Relaxed structures: Zr2Al3C4

In Zr2Al3C4, every Zr atom was replaced by Ti or Ta. Each began in the structure of Zr2Al3C4, and the atoms and the lattice relaxed within its symmetry.

Ti2Al3C4 (P63/mmc), held on the lattice of Zr2Al3C4, relaxed in PBE (VASP):
{"group": "P6_3/mmc", "cell": {"a": 3.358, "c": 22.287}, "sites": [["Al", "2d", "1/3", "2/3", 0.75], ["Al", "4e", 0, 0, 0.1528], ["C", "2a", 0, 0, 0], ["C", "2b", 0, 0, 0.25], ["C", "4f", "1/3", "2/3", 0.6203], ["Ti", "4f", "1/3", "2/3", 0.0536]]}
